Relaxed structures: AuCu

In AuCu, every Cu atom was replaced by Ag, Ta or Pt. Each began in the structure of AuCu, and the atoms and the lattice relaxed within its symmetry.

AuTa (P4/mmm), relaxed in PBEsol (VASP):
{"group": "P4/mmm", "cell": {"a": 2.88, "c": 4.094}, "sites": [["Au", "1a", 0, 0, 0], ["Ta", "1d", 0.5, 0.5, 0.5]]}

AuTa (P4/mmm), held on the lattice of AuCu, relaxed in PBEsol (VASP):
{"group": "P4/mmm", "cell": {"a": 2.824, "c": 3.565}, "sites": [["Au", "1a", 0, 0, 0], ["Ta", "1d", 0.5, 0.5, 0.5]]}
